SmPt2Zn2 (P4/mmm)

SmPt2Zn2 was derived from LaPt2Zn2 (P4/mmm) by replacing La by Sm.

We optimised the atoms and lattice with plane-wave PBEsol in our DFT code, keeping the symmetry. For comparison we relaxed it with the hybrid HSE06 (our DFT code).

Computing times, on virtual CPUs of a shared AMD EPYC server
Method | k-points | One run
PBEsol (our DFT code) | 10×10×7 | 80 s on 2 CPUs
r2SCAN (our DFT code) | 10×10×7 | 1.7 min on 2 CPUs
HSE06 (our DFT code) | 8×8×6 | 3 min on 16 CPUs
One run is the wall time to compute the 5-atom cell from scratch, at fixed geometry with those k-points, plus any analysis of its bands, orbitals and charges, which differs between methods.

PBEsol: Without U the 4f levels lie too near the Fermi level. HSE06: An open 4f shell can settle in one of several states, which need not be the lowest. HSE06 tends to make a metal's bands too wide and its moments too large, so a GGA is often nearer to measurement. The density of states is a broadened average over interpolated bands, and can be 20% or more from the value at the Fermi level itself. The spins were started parallel, and another order may lie lower.

Property | PBEsol | HSE06
Formation energy (eV/atom) | −0.704 | n/a
Spin moment per atom (μB) | 1.16 | 1.06
Volume per atom (Å³) | 18.67 | 19.08
Density of states at E_F (states/eV per atom) | 2.40 | 0.75

It has no band gap in PBEsol, and the states at the Fermi level are mainly Sm f. It has none in HSE06 either. In VASP, PBEsol gives a density of states at E_F of 3.38 states/eV per atom. OptPBE-vdW in the program VASP disagrees on the density of states at E_F, giving 3.50 states/eV per atom. All-electron LDA in the program FLEUR disagrees on the density of states at E_F, giving 3.34 states/eV per atom.

At 0 K, r2SCAN in our DFT code finds no imaginary vibration at the zone centre.

The crystal is tetragonal (P4/mmm). Its primitive cell in extended XYZ format, in Å:
5
Lattice="4.0759 0 0 0 4.0759 0 0 0 5.6202" pbc="T T T"
Zn 0 2.038 2.81
Zn 2.038 0 2.81
Sm 0 0 0
Pt 2.038 2.038 1.302
Pt 2.038 2.038 4.318